Crystal record: Hf2MoTiN4 (I4/mmm)

This crystal was built from Hf2ZrTiN4 (I4/mmm; itself made from HfN by substitution) by replacing Zr by Mo.

Method
We optimised the atoms and lattice with plane-wave PBEsol, keeping the symmetry. For comparison we relaxed it with the machine-learned potential PET-OMat-S.

Computing times, on virtual CPUs of a shared Intel Xeon (Granite Rapids) server
Method | k-points | One run
PBEsol | 12×12×12 | 1.8 min on 1 CPU
r2SCAN+SOC | 12×12×12 | 8.6 min on 2 CPUs
PET-OMat-S | n/a | under 1 s on 1 CPU
One run is the wall time to compute the 8-atom cell from scratch, at fixed geometry with those k-points, plus any analysis of its bands, orbitals and charges, which differs between methods.

A machine-learned potential finds that this structure, once disturbed, distorts and gains at least 18 meV per atom. PBEsol: This metal's phonons change too much with the k-mesh or smearing to give. The density of states is a broadened average over interpolated bands, and can be 20% or more from the value at the Fermi level itself.

Structure
The crystal is tetragonal (I4/mmm). Its primitive cell in POSCAR format:
Hf2MoTiN4
1.0
-2.1974 2.1974 4.3719
2.1974 -2.1974 4.3719
2.1974 2.1974 -4.3719
N Ti Mo Hf
4 1 1 2
Direct
0.7432 0.7432 0
0.2568 0.2568 0
0 0.5 0.5
0.5 0 0.5
0.5 0.5 0
0 0 0
0.25 0.75 0.5
0.75 0.25 0.5

Properties
Formation energy (eV/atom): PBEsol gives −1.477, PET-OMat-S gives −1.399
Volume per atom (Å³): PBEsol gives 10.56, PET-OMat-S gives 10.84
Bulk modulus (GPa): PBEsol gives 300, PET-OMat-S gives 272
Density of states at E_F (states/eV per atom): PBEsol gives 0.56
Shear modulus (GPa): PBEsol gives 154, PET-OMat-S gives 110
Debye temperature from elasticity (K): PBEsol gives 567, PET-OMat-S gives 484

It has no band gap in PBEsol, and the states at the Fermi level are mainly Mo d and Ti d.

Stability
At 0 K, PBEsol finds it unstable, with imaginary vibration at the zone centre (down to 127i cm⁻¹).